Relaxed structures: LaPtIn

In LaPtIn, a fraction x of the In atoms was replaced by Ga. Every composition used one cell of 9 atoms with 3 of these sites, and the atoms and the lattice relaxed.

La3Pt3In2Ga (Amm2), relaxed in PBEsol (VASP):
{"group": "Amm2", "cell": {"a": 4.127, "b": 13.124, "c": 7.473}, "sites": [["Ga", "2a", 0, 0, 0.2441], ["In", "4d", 0, 0.12, 0.8766], ["La", "2b", 0.5, 0, 0.573], ["La", "4e", 0.5, 0.2055, 0.2075], ["Pt", "2b", 0.5, 0, 0.0259], ["Pt", "4d", 0, 0.1646, 0.4943]]}

LaPtGa (P-62m), relaxed in PBEsol (VASP):
{"group": "P-62m", "cell": {"a": 7.235, "c": 4.161}, "sites": [["Ga", "3f", 0, 0.2329, 0], ["La", "3g", 0, 0.5816, 0.5], ["Pt", "1b", 0, 0, 0.5], ["Pt", "2c", "1/3", "2/3", 0]]}
